Computed properties of Co5In3 (Cmmm)

Co5In3 was built from Pd5In3 (Cmmm) by replacing Pd by Co.

Structure relaxed by r2SCAN in our DFT code. Relaxed separately: the hybrid HSEsol (our DFT code) and PBEsol (our DFT code).

Computing times, on virtual CPUs of a shared AMD EPYC server
Method | k-points | One run
r2SCAN (our DFT code) | 7×7×9 | 2.6 min on 1 CPU
PBEsol (our DFT code) | 7×7×9 | 96 s on 1 CPU
SCAN+rVV10 (VASP) | 7×7×9 | not given
r2SCAN+rVV10 (our DFT code) | 7×7×9 | 80 s on 1 CPU
HSE06 (our DFT code) | 6×6×7 | 2.1 min on 12 CPUs
HSEsol (our DFT code) | 6×6×7 | 2.1 min on 8 CPUs
PBEsol+DMFT (w2dynamics) | 8×8×8 | not given
One run is the wall time to compute the 8-atom cell from scratch, at fixed geometry with those k-points, plus any analysis of its bands, orbitals and charges, which differs between methods. DMFT's k-points and times are for primitive cells, which can have fewer atoms, and one run covers its bands and all the iterations of its loop.

The cell's proportions changed by 28% as it relaxed. r2SCAN tends to overstate a metal's moments. HSEsol tends to make a metal's bands too wide and its moments too large, so a GGA is often nearer to measurement. HSEsol is HSE06's screened hybrid on PBEsol in place of PBE. The density of states is a broadened average over interpolated bands, and can be 20% or more from the value at the Fermi level itself. Bulk Co5In3 was computed with parallel spins. At its relaxed geometry under PBEsol, the lower of two antiparallel starts ends about 25 meV per magnetic atom higher, and no other order was tried. That test may not hold for r2SCAN, which finds much larger moments.

The crystal is orthorhombic, Cmmm (No. 65), with a = 6.123 Å, b = 8.651 Å, c = 4.283 Å. Its sites are Co 2a (0, 0, 0), 4e (1/4, 1/4, 0), 4h (0.229, 0, 1/2); In 2b (0, 1/2, 0), 4j (0, 0.250, 1/2).

At 0 K, the machine-learned potential PET-OMat-S finds a vibration that is very soft or unstable. In r2SCAN it is unstable against its elements.

Property | Method and value
Formation energy (eV/atom) | r2SCAN gives 0.186, PBEsol gives 0.199
Spin moment per atom (μB) | r2SCAN gives 0.84, HSEsol gives 1.13, PBEsol gives 0.66
Volume per atom (Å³) | r2SCAN gives 14.18, PBEsol gives 13.66
Bulk modulus (GPa) | r2SCAN gives 129, PBEsol gives 157
Density of states within 0.4 eV of E_F (states/eV per atom) | r2SCAN gives 0.73, HSEsol gives 0.22, PBEsol gives 1.17
Shear modulus (GPa) | r2SCAN gives 65, PBEsol gives 56

It has no band gap in r2SCAN, and the states at the Fermi level are mainly Co d. It has none in HSEsol either. Dynamical mean-field theory (PBEsol+DMFT in w2dynamics; U = 7.3 eV and J = 0.88 eV on Co d) describes the paramagnet at 600 K. Such results depend on U and J. The paramagnet is a metal whose quasiparticles are damped, so its mass enhancement is rough. It has a mass enhancement of 2.0 and unscreened d moments of up to 1.8 μB.